Relaxed structures: Fe2PtPdNi4

Biaxial strain was applied to Fe2PtPdNi4 in the (001) plane. Positive strain is tensile. Indices refer to the conventional cell of the ordered crystal (Pmmm). On the tetragonal axes of the simpler crystal in which Pd and Pt aren't told apart, (001) is of the type {001}. The atoms and the rest of the lattice relaxed, so that the only stress is the imposed one.

Fe2PtPdNi4 (Pmmm), spin-polarized, relaxed in PBEsol (VASP):
{"group": "Pmmm", "cell": {"a": 3.611, "b": 3.627, "c": 7.248}, "sites": [["Fe", "2q", 0, 0, 0.2491], ["Ni", "1b", 0.5, 0, 0], ["Ni", "1g", 0, 0.5, 0.5], ["Ni", "2t", 0.5, 0.5, 0.2499], ["Pd", "1e", 0, 0.5, 0], ["Pt", "1d", 0.5, 0, 0.5]]}

Fe2PtPdNi4 (Pmmm), -2% biaxial strain in the (001) plane, spin-polarized, relaxed in PBEsol (VASP):
{"group": "Pmmm", "cell": {"a": 3.539, "b": 3.555, "c": 7.41}, "sites": [["Fe", "2q", 0, 0, 0.249], ["Ni", "1b", 0.5, 0, 0], ["Ni", "1g", 0, 0.5, 0.5], ["Ni", "2t", 0.5, 0.5, 0.2499], ["Pd", "1e", 0, 0.5, 0], ["Pt", "1d", 0.5, 0, 0.5]]}

Fe2PtPdNi4 (Pmmm), -1% biaxial strain in the (001) plane, spin-polarized, relaxed in PBEsol (VASP):
{"group": "Pmmm", "cell": {"a": 3.575, "b": 3.591, "c": 7.33}, "sites": [["Fe", "2q", 0, 0, 0.249], ["Ni", "1b", 0.5, 0, 0], ["Ni", "1g", 0, 0.5, 0.5], ["Ni", "2t", 0.5, 0.5, 0.2499], ["Pd", "1e", 0, 0.5, 0], ["Pt", "1d", 0.5, 0, 0.5]]}

Fe2PtPdNi4 (Pmmm), +1% biaxial strain in the (001) plane, spin-polarized, relaxed in PBEsol (VASP):
{"group": "Pmmm", "cell": {"a": 3.647, "b": 3.663, "c": 7.167}, "sites": [["Fe", "2q", 0, 0, 0.2491], ["Ni", "1b", 0.5, 0, 0], ["Ni", "1g", 0, 0.5, 0.5], ["Ni", "2t", 0.5, 0.5, 0.2499], ["Pd", "1e", 0, 0.5, 0], ["Pt", "1d", 0.5, 0, 0.5]]}

Fe2PtPdNi4 (Pmmm), +2% biaxial strain in the (001) plane, spin-polarized, relaxed in PBEsol (VASP):
{"group": "Pmmm", "cell": {"a": 3.683, "b": 3.7, "c": 7.082}, "sites": [["Fe", "2q", 0, 0, 0.2491], ["Ni", "1b", 0.5, 0, 0], ["Ni", "1g", 0, 0.5, 0.5], ["Ni", "2t", 0.5, 0.5, 0.2499], ["Pd", "1e", 0, 0.5, 0], ["Pt", "1d", 0.5, 0, 0.5]]}

Fe2PtPdNi4 (Pmmm), +2% biaxial strain in the (001) plane, other dimensions held, spin-polarized, relaxed in PBEsol (VASP):
{"group": "Pmmm", "cell": {"a": 3.683, "b": 3.7, "c": 7.248}, "sites": [["Fe", "2q", 0, 0, 0.2494], ["Ni", "1b", 0.5, 0, 0], ["Ni", "1g", 0, 0.5, 0.5], ["Ni", "2t", 0.5, 0.5, 0.2503], ["Pd", "1e", 0, 0.5, 0], ["Pt", "1d", 0.5, 0, 0.5]]}
